Relaxed structures: YSc2InN4

In YSc2InN4, one Sc atom in 12 (site 2 of 3) was replaced by Zr or Lu. All runs used one cell of 48 atoms, in which the atoms and the lattice relaxed.

Zr substituting for Sc (site 2 of 3) in YSc2InN4 (C2/m), 1 in 12, relaxed in r2SCAN:
48
Lattice="5.1843 -6.9897 0.0001 -5.1843 -6.9897 -0.0001 4.1941 0 -8.3318" pbc="T T T"
Sc 4.199 -11.635 -8.328
Sc 4.177 -6.99 -8.325
Sc 4.199 -2.345 -8.328
N 1.038 -9.32 -7.388
N 6.243 -6.99 -7.409
N 1.038 -4.66 -7.388
Sc 6.269 -9.337 -7.304
Sc 1.097 -6.99 -7.316
Sc 6.269 -4.643 -7.304
N 3.074 -11.649 -6.271
N 3.078 -6.99 -6.273
N 3.074 -2.331 -6.271
Y 3.156 -9.321 -6.238
Y -2.016 -6.99 -6.215
Y 3.156 -4.658 -6.238
In 0.029 -9.318 -5.245
N 5.303 -9.311 -5.207
N 0.123 -6.99 -5.2
In 5.213 -6.99 -5.239
In 0.029 -4.661 -5.245
N 5.303 -4.668 -5.207
Sc 2.099 -11.645 -4.167
N 2.1 -9.318 -4.165
Sc 2.098 -6.99 -4.179
N 7.271 -6.99 -4.17
N 2.1 -4.661 -4.165
Sc 2.099 -2.335 -4.167
N -1.107 -9.312 -3.13
In 4.176 -9.333 -3.109
In -1.023 -6.99 -3.092
N 4.07 -6.99 -3.1
N -1.107 -4.667 -3.13
In 4.176 -4.646 -3.109
N 1.119 -11.648 -2.058
Y 1.026 -9.328 -2.1
Y 1.026 -4.651 -2.1
N 1.119 -2.331 -2.058
Y 1.056 0 -2.099
N 1.14 -6.99 -2.044
Sc -2.081 -9.316 -1.01
Zr 3.109 -6.99 -1.001
Sc -2.081 -4.664 -1.01
N 3.15 -9.285 -0.949
N -2.029 -6.99 -0.944
N 3.15 -4.695 -0.949
N -0.006 -9.325 -0.001
N 5.149 -6.99 -0.015
N -0.006 -4.654 -0.001

Zr substituting for Sc (site 2 of 3) in YSc2InN4 (C2/m), 1 in 12, relaxed in PBEsol:
48
Lattice="5.1564 -6.9445 0.0015 -5.1564 -6.9445 -0.0015 4.1693 0 -8.2812" pbc="T T T"
Sc 4.174 -11.561 -8.278
Sc 4.153 -6.945 -8.275
Sc 4.174 -2.328 -8.278
N 1.034 -9.26 -7.351
N 6.209 -6.945 -7.367
N 1.034 -4.629 -7.351
Sc 6.233 -9.275 -7.262
Sc 1.089 -6.945 -7.275
Sc 6.233 -4.614 -7.262
N 3.043 -11.573 -6.237
Y 3.138 -9.261 -6.198
Y -2.005 -6.945 -6.178
N 3.047 -6.945 -6.239
Y 3.138 -4.628 -6.198
N 3.043 -2.316 -6.237
In 0.026 -9.259 -5.22
N 5.274 -9.251 -5.18
N 0.122 -6.945 -5.175
In 5.181 -6.945 -5.213
In 0.026 -4.63 -5.22
N 5.274 -4.638 -5.18
Sc 2.085 -6.945 -4.154
Sc 2.087 -11.569 -4.142
N 2.089 -9.258 -4.139
N 7.23 -6.945 -4.144
N 2.089 -4.631 -4.139
Sc 2.087 -2.32 -4.142
N -1.104 -9.252 -3.107
In 4.155 -9.273 -3.084
In -1.017 -6.945 -3.068
N 4.047 -6.945 -3.075
N -1.104 -4.637 -3.107
In 4.155 -4.616 -3.084
Y 1.019 -9.267 -2.088
Y 6.206 -6.945 -2.085
Y 1.019 -4.622 -2.088
N 1.124 -11.572 -2.04
N 1.141 -6.945 -2.029
N 1.124 -2.317 -2.04
Sc -2.071 -9.257 -1.002
Zr 3.094 -6.945 -0.994
Sc -2.071 -4.633 -1.002
N 3.129 -9.226 -0.936
N -2.023 -6.945 -0.932
N 3.129 -4.663 -0.936
N -0.005 -9.265 -0.001
N 5.124 -6.945 -0.012
N -0.005 -4.624 -0.001

Zr substituting for Sc (site 2 of 3) in YSc2InN4 (C2/m), 1 in 12, relaxed in r2SCAN+D3(BJ):
48
Lattice="5.166 -6.9626 0.0007 -5.166 -6.9626 -0.0007 4.1782 0 -8.3001" pbc="T T T"
Sc 4.183 -11.59 -8.296
Sc 4.161 -6.963 -8.293
Sc 4.183 -2.335 -8.296
N 1.033 -9.284 -7.359
N 6.218 -6.963 -7.379
N 1.033 -4.642 -7.359
Sc 6.244 -9.3 -7.275
Sc 1.09 -6.963 -7.288
Sc 6.244 -4.625 -7.275
N 3.062 -11.604 -6.248
Y 3.143 -9.285 -6.214
Y -2.009 -6.963 -6.192
N 3.066 -6.963 -6.25
Y 3.143 -4.64 -6.214
N 3.062 -2.322 -6.248
In 0.028 -9.283 -5.226
N 5.283 -9.275 -5.187
N 0.121 -6.963 -5.181
In 5.193 -6.963 -5.22
In 0.028 -4.643 -5.226
N 5.283 -4.65 -5.187
Sc 2.091 -11.6 -4.151
Sc 2.09 -6.963 -4.164
N 7.245 -6.963 -4.154
Sc 2.091 -2.325 -4.151
N 2.092 -9.282 -4.149
N 2.092 -4.643 -4.149
N -1.104 -9.276 -3.118
In 4.161 -9.297 -3.096
In -1.019 -6.963 -3.079
N 4.056 -6.963 -3.089
N -1.104 -4.649 -3.118
In 4.161 -4.628 -3.096
Y 1.022 -9.292 -2.092
Y 1.022 -4.633 -2.092
Y 1.053 0 -2.09
N 1.115 -11.603 -2.05
N 1.135 -6.963 -2.037
N 1.115 -2.322 -2.05
Sc -2.073 -9.28 -1.008
Zr 3.099 -6.963 -0.998
Sc -2.073 -4.645 -1.008
N 3.139 -9.251 -0.946
N -2.022 -6.963 -0.942
N 3.139 -4.675 -0.946
N -0.005 -9.289 -0.001
N 5.133 -6.963 -0.013
N -0.005 -4.636 -0.001

Zr substituting for Sc (site 2 of 3) in YSc2InN4 (C2/m), 1 in 12, relaxed in HSE06:
48
Lattice="5.1652 -6.97 -0.0026 -5.1652 -6.97 0.0026 4.1829 0 -8.3121" pbc="T T T"
Sc 4.187 -11.604 -8.309
Sc 4.167 -6.97 -8.305
Sc 4.187 -2.336 -8.309
N 1.038 -9.294 -7.369
N 6.225 -6.97 -7.396
N 1.038 -4.646 -7.369
Sc 6.246 -9.31 -7.29
Sc 1.093 -6.97 -7.298
Sc 6.246 -4.63 -7.29
N 3.071 -11.616 -6.252
N 3.076 -6.97 -6.254
N 3.071 -2.324 -6.252
Y 3.145 -9.295 -6.223
Y -2.008 -6.97 -6.198
Y 3.145 -4.645 -6.223
In 0.03 -9.292 -5.232
N 5.288 -9.284 -5.198
N 0.126 -6.97 -5.189
In 5.194 -6.97 -5.229
N 5.288 -4.656 -5.198
In 0.03 -4.648 -5.232
Sc 2.094 -11.612 -4.157
N 2.095 -9.292 -4.155
Sc 2.092 -6.97 -4.168
N 7.246 -6.97 -4.163
N 2.095 -4.648 -4.155
Sc 2.094 -2.328 -4.157
N -1.103 -9.286 -3.118
In 4.164 -9.307 -3.103
In -1.015 -6.97 -3.083
N 4.053 -6.97 -3.088
N -1.103 -4.654 -3.118
In 4.164 -4.633 -3.103
N 1.11 -11.616 -2.058
Y 1.027 -9.302 -2.094
Y -4.11 -6.97 -2.091
Y 1.027 -4.638 -2.094
N 1.11 -2.324 -2.058
N 1.134 -6.97 -2.043
Sc -2.07 -9.289 -1.007
Zr 3.101 -6.97 -1.001
Sc -2.07 -4.651 -1.007
N 3.138 -9.258 -0.948
N -2.022 -6.97 -0.941
N 3.138 -4.682 -0.948
N -0.005 -9.298 -0.001
N 5.129 -6.97 -0.018
N -0.005 -4.642 -0.001

Lu substituting for Sc (site 2 of 3) in YSc2InN4 (C2/m), 1 in 12, relaxed in r2SCAN:
48
Lattice="5.1978 -6.9994 0.0038 -5.1978 -6.9994 -0.0038 4.1991 0 -8.3366" pbc="T T T"
Sc 4.209 -11.651 -8.329
N 4.2 -9.335 -8.333
N -0.965 -6.999 -8.326
Sc 4.18 -6.999 -8.326
N 4.2 -4.664 -8.333
Sc 4.209 -2.347 -8.329
N 1.032 -9.34 -7.394
N 6.208 -6.999 -7.352
N 1.032 -4.659 -7.394
Sc 6.284 -9.342 -7.307
Sc 1.086 -6.999 -7.331
Sc 6.284 -4.657 -7.307
N 3.069 -11.665 -6.276
N 3.059 -6.999 -6.286
N 3.069 -2.334 -6.276
Y 3.163 -9.332 -6.235
Y -2.026 -6.999 -6.229
Y 3.163 -4.667 -6.235
In 0.025 -9.332 -5.249
N 5.313 -9.342 -5.204
N 0.117 -6.999 -5.218
In 5.226 -6.999 -5.244
In 0.025 -4.667 -5.249
N 5.313 -4.657 -5.204
Sc 2.102 -11.664 -4.167
N 2.099 -9.33 -4.169
N -3.083 -6.999 -4.166
Sc 2.086 -6.999 -4.195
N 2.099 -4.669 -4.169
Sc 2.102 -2.335 -4.167
N 4.109 -6.999 -3.174
N -1.116 -9.34 -3.132
In 4.179 -9.34 -3.101
In -1.021 -6.999 -3.086
N -1.116 -4.659 -3.132
In 4.179 -4.659 -3.101
N 1.13 -11.665 -2.057
Y 1.022 -9.339 -2.105
Y -4.137 -6.999 -2.104
N 1.086 -6.999 -2.083
Y 1.022 -4.66 -2.105
N 1.13 -2.333 -2.057
Sc -2.091 -9.345 -1.014
Lu 3.123 -6.999 -1.028
Sc -2.091 -4.654 -1.014
N 3.166 -9.368 -0.935
N -2.033 -6.999 -0.939
N 3.166 -4.631 -0.935

Lu substituting for Sc (site 2 of 3) in YSc2InN4 (C2/m), 1 in 12, relaxed in PBEsol:
48
Lattice="5.1713 -6.9541 0.0057 -5.1713 -6.9541 -0.0057 4.1746 0 -8.2861" pbc="T T T"
Sc 4.185 -11.577 -8.279
N 4.176 -9.274 -8.283
N -0.963 -6.954 -8.278
Sc 4.157 -6.954 -8.276
N 4.176 -4.634 -8.283
Sc 4.185 -2.332 -8.279
N 1.029 -9.278 -7.357
N 1.029 -4.63 -7.357
Sc 6.25 -9.281 -7.266
Sc 1.08 -6.954 -7.289
N 6.177 -6.954 -7.314
Sc 6.25 -4.627 -7.266
N 3.029 -6.954 -6.251
N 3.038 -11.59 -6.241
Y 3.146 -9.271 -6.196
Y -2.017 -6.954 -6.192
Y 3.146 -4.637 -6.196
N 3.038 -2.318 -6.241
In 0.021 -9.272 -5.224
N 5.284 -9.282 -5.176
N 0.115 -6.954 -5.193
In 5.196 -6.954 -5.217
In 0.021 -4.637 -5.224
N 5.284 -4.627 -5.176
Sc 2.072 -6.954 -4.169
Sc 2.09 -11.589 -4.143
N 2.087 -9.269 -4.143
N -3.069 -6.954 -4.143
N 2.087 -4.639 -4.143
Sc 2.09 -2.319 -4.143
N 4.087 -6.954 -3.15
N -1.113 -9.279 -3.109
In 4.157 -9.28 -3.074
In -1.016 -6.954 -3.063
N -1.113 -4.63 -3.109
In 4.157 -4.629 -3.074
Y 1.014 -9.279 -2.094
Y -4.117 -6.954 -2.094
N 1.091 -6.954 -2.067
Y 1.014 -4.629 -2.094
N 1.135 -11.59 -2.04
N 1.135 -2.318 -2.04
Sc -2.081 -9.282 -1.005
Lu 3.108 -6.954 -1.02
Sc -2.081 -4.626 -1.005
N 3.145 -9.308 -0.921
N -2.027 -6.954 -0.928
N 3.145 -4.601 -0.921

Lu substituting for Sc (site 2 of 3) in YSc2InN4 (C2/m), 1 in 12, relaxed in r2SCAN+D3(BJ):
48
Lattice="5.1792 -6.9726 0.0042 -5.1792 -6.9726 -0.0042 4.1833 0 -8.305" pbc="T T T"
Sc 4.193 -11.607 -8.298
N 4.185 -9.299 -8.301
N -0.962 -6.973 -8.295
Sc 4.165 -6.973 -8.295
N 4.185 -4.647 -8.301
Sc 4.193 -2.338 -8.298
N 1.028 -9.303 -7.365
N 1.028 -4.642 -7.365
Sc 6.26 -9.306 -7.279
Sc 1.081 -6.973 -7.302
N 6.185 -6.973 -7.324
Sc 6.26 -4.639 -7.279
N 3.057 -11.621 -6.252
N 3.047 -6.973 -6.262
N 3.057 -2.325 -6.252
Y 3.151 -9.296 -6.212
Y -2.02 -6.973 -6.206
Y 3.151 -4.649 -6.212
In 0.024 -9.296 -5.23
N 5.293 -9.306 -5.184
N 0.115 -6.973 -5.198
In 5.207 -6.973 -5.224
In 0.024 -4.649 -5.23
N 5.293 -4.639 -5.184
Sc 2.094 -11.62 -4.152
N 2.091 -9.294 -4.153
N -3.073 -6.973 -4.151
Sc 2.078 -6.973 -4.178
N 2.091 -4.651 -4.153
Sc 2.094 -2.325 -4.152
N 4.094 -6.973 -3.162
N -1.113 -9.303 -3.121
In 4.164 -9.304 -3.088
In -1.017 -6.973 -3.075
N -1.113 -4.642 -3.121
In 4.164 -4.641 -3.088
Y 1.018 -9.304 -2.097
Y -4.123 -6.973 -2.096
N 1.082 -6.973 -2.075
Y 1.018 -4.642 -2.097
N 1.125 -11.621 -2.049
N 1.125 -2.324 -2.049
Sc -2.083 -9.307 -1.011
Lu 3.112 -6.973 -1.024
Sc -2.083 -4.638 -1.011
N 3.155 -9.333 -0.932
N -2.025 -6.973 -0.937
N 3.155 -4.613 -0.932

Lu substituting for Sc (site 2 of 3) in YSc2InN4 (C2/m), 1 in 12, relaxed in HSE06:
48
Lattice="5.1815 -6.9844 0.0017 -5.1815 -6.9844 -0.0017 4.1893 0 -8.3166" pbc="T T T"
Sc 4.2 -11.625 -8.309
N 4.191 -9.315 -8.312
N -0.952 -6.984 -8.301
Sc 4.168 -6.984 -8.304
N 4.191 -4.654 -8.312
Sc 4.2 -2.344 -8.309
N 1.031 -9.321 -7.373
N 1.031 -4.647 -7.373
Sc 6.265 -9.323 -7.287
Sc 1.084 -6.984 -7.31
N 6.187 -6.984 -7.328
Sc 6.265 -4.646 -7.287
N 3.064 -11.64 -6.258
N 3.053 -6.984 -6.269
N 3.064 -2.329 -6.258
Y 3.155 -9.312 -6.219
Y -2.018 -6.984 -6.21
Y 3.155 -4.657 -6.219
In 0.026 -9.312 -5.235
N 5.298 -9.324 -5.194
N 0.119 -6.984 -5.207
In 5.211 -6.984 -5.231
In 0.026 -4.657 -5.235
N 5.298 -4.645 -5.194
Sc 2.098 -11.639 -4.157
N 2.094 -9.309 -4.159
N -3.069 -6.984 -4.153
Sc 2.081 -6.984 -4.187
N 2.094 -4.66 -4.159
Sc 2.098 -2.33 -4.157
N 4.101 -6.984 -3.174
N -1.111 -9.321 -3.123
In 4.169 -9.321 -3.096
In -1.016 -6.984 -3.077
N -1.111 -4.648 -3.123
In 4.169 -4.648 -3.096
N 1.123 -11.641 -2.055
Y 1.019 -9.319 -2.102
Y -4.121 -6.984 -2.097
N 1.074 -6.984 -2.084
Y 1.019 -4.649 -2.102
N 1.123 -2.328 -2.055
Sc -2.083 -9.325 -1.012
Lu 3.114 -6.984 -1.028
Sc -2.083 -4.644 -1.012
N 3.158 -9.354 -0.936
N -2.025 -6.984 -0.938
N 3.158 -4.615 -0.936
